Na3CrMo2O6 (C2/m)

This crystal was modelled from LiMoO2 (R-3m) by replacing 33.3% of the Mo by Cr in an ordered pattern, then replacing Li by Na.

How was it computed?
We optimised the atoms and lattice with plane-wave PBEsol in our DFT code, keeping the symmetry. For comparison we relaxed it with the hybrid HSE06 (our DFT code).

Computing times, on virtual CPUs of a shared AMD EPYC server
Method | k-points | One run
PBEsol (our DFT code) | 8×8×7 | 2 min on 1 CPU
r2SCAN (our DFT code) | 8×8×7 | 1.9 min on 2 CPUs
r2SCAN+SOC (VASP) | 8×8×7 | not given
OFR2 (VASP) | 8×8×7 | not given
HSE06 (our DFT code) | 8×8×7 | 76 s on 16 CPUs
HSE06 (VASP) | 5×5×4 | not given
PBEsol+DMFT (w2dynamics) | 8×8×6 | not given
One run is the wall time to compute the 12-atom cell from scratch, at fixed geometry with those k-points, plus any analysis of its bands, orbitals and charges, which differs between methods. DMFT's k-points and times are for primitive cells, which can have fewer atoms, and one run covers its bands and all the iterations of its loop.

Bulk Na3CrMo2O6 was computed with parallel spins. At its relaxed geometry under PBEsol, the lower of two antiparallel starts ends about 95 meV per magnetic atom lower, so the moment, gap and stability given are not the ground state's.

Where are the atoms?
The crystal is monoclinic (C2/m). Its primitive cell in extended XYZ format, in Å:
12
Lattice="0.0006 -4.9943 -0.0006 -4.3261 2.4977 0.0013 1.444 -0.8337 -5.6535" pbc="T T T"
Na 0 0 0
Na -2.889 -0.009 0.001
Na -1.436 -2.487 0
O -2.802 1.618 -1.592
O -1.44 -0.741 -1.587
O -0.078 -3.376 -1.588
O -2.804 0.046 -4.065
O -1.441 -2.589 -4.065
O -0.08 0.046 -4.06
Cr -1.441 0.832 -2.826
Mo 0.001 -1.665 -2.827
Mo -2.883 -1.665 -2.826

What does the calculation predict?
Method | Band gap (eV) | Formation energy (eV/atom) | Spin moment per atom (μB) | Volume per atom (Å³)
PBEsol | 0.22 | −1.735 | 0.25 | 10.18
HSE06 | 0.96 | −1.725 | 0.25 | 10.28

The PBEsol gap is so narrow that the bands may be crossed or inverted. The hybrid HISS in our DFT code has no result, as its electronic state failed the program's own checks. The machine-learned potential PET-OMat-S has no result, as it relaxes the crystal to another structure. Dynamical mean-field theory (PBEsol+DMFT in w2dynamics; U = 5.7 eV and J = 0.7 eV on Cr d; U = 3.7 eV and J = 0.53 eV on Mo d; a static U of 8 eV on O p) describes the paramagnet at 600 K. Such results depend on U and J, and a gap is typically 0.6 eV off. The paramagnet is an insulator, whose states are 83% Cr and Mo d just below the gap and 85% just above. It has a gap of about 0.6 eV and unscreened d moments of up to 2.7 μB.

What is known of its stability?
At 0 K, PBEsol finds no imaginary vibration at the zone centre.